Relaxed structures: MgZnO2

In MgZnO2, a fraction x of the Mg atoms was replaced by Cd. Every composition used one cell of 16 atoms with 4 of these sites, and the atoms and the lattice relaxed.

MgCdZn2O4 (P2/m), relaxed in PBEsol (VASP):
{"group": "P2/m", "cell": {"a": 5.356, "b": 3.097, "c": 5.4, "beta": 109.46}, "sites": [["Cd", "1f", 0, 0.5, 0.5], ["Mg", "1a", 0, 0, 0], ["O", "2m", 0.2686, 0, 0.7713], ["O", "2n", 0.254, 0.5, 0.2375], ["Zn", "1e", 0.5, 0.5, 0], ["Zn", "1g", 0.5, 0, 0.5]]}

CdZnO2 (R-3m), relaxed in PBEsol (VASP):
{"group": "R-3m", "cell": {"a": 3.16, "c": 15.73}, "sites": [["Cd", "3a", 0, 0, 0], ["O", "6c", 0, 0, 0.2403], ["Zn", "3b", 0, 0, 0.5]]}
